Hexagonal Ti4SiN3 from first principles

This crystal was derived from Ti4AlN3 (P63/mmc) by replacing Al by Si.

How was it computed?
The geometry is from PBEsol (VASP, 520 eV cutoff) under symmetry constraints. Values from the machine-learned potential PET-OMat-S follow a separate relaxation.

Computing times, on virtual CPUs of a shared server
Method | k-points | One run
PBEsol (VASP) | 13×13×2 | 88 s on 6 CPUs
PET-OMat-S | n/a | under 1 s on 1 CPU
One run is the wall time to compute the 16-atom cell from scratch, at fixed geometry with those k-points, plus any analysis of its bands, orbitals and charges, which differs between methods.

The density of states is a broadened average over interpolated bands, and can be 20% or more from the value at the Fermi level itself.

Where are the atoms?
The crystal is hexagonal (P63/mmc). Its primitive cell in extended XYZ format, in Å:
16
Lattice="-1.4848 -2.5718 0 2.9696 0 0 0 0 22.4182" pbc="T T T"
N 0 -1.715 2.44
N 1.485 -0.857 13.649
N 0 0 11.209
N 0 -1.715 8.769
N 1.485 -0.857 19.978
N 0 0 0
Si 0 -1.715 16.814
Si 1.485 -0.857 5.605
Ti 1.485 -0.857 9.972
Ti 0 -1.715 12.446
Ti 0 0 14.792
Ti 0 0 3.583
Ti 0 0 18.835
Ti 0 -1.715 21.181
Ti 0 0 7.626
Ti 1.485 -0.857 1.237

What is known of its stability?
At 0 K, PET-OMat-S finds no imaginary vibration in a supercell of 64 atoms.

What does the calculation predict?
Formation energy (eV/atom): PBEsol gives −1.671, PET-OMat-S gives −1.520
Volume per atom (Å³): PBEsol gives 10.70, PET-OMat-S gives 11.00
Bulk modulus (GPa): PET-OMat-S gives 220
Density of states within 0.4 eV of E_F (states/eV per atom): PBEsol gives 0.43

It has no band gap in PBEsol, and the states at the Fermi level are mainly Ti d.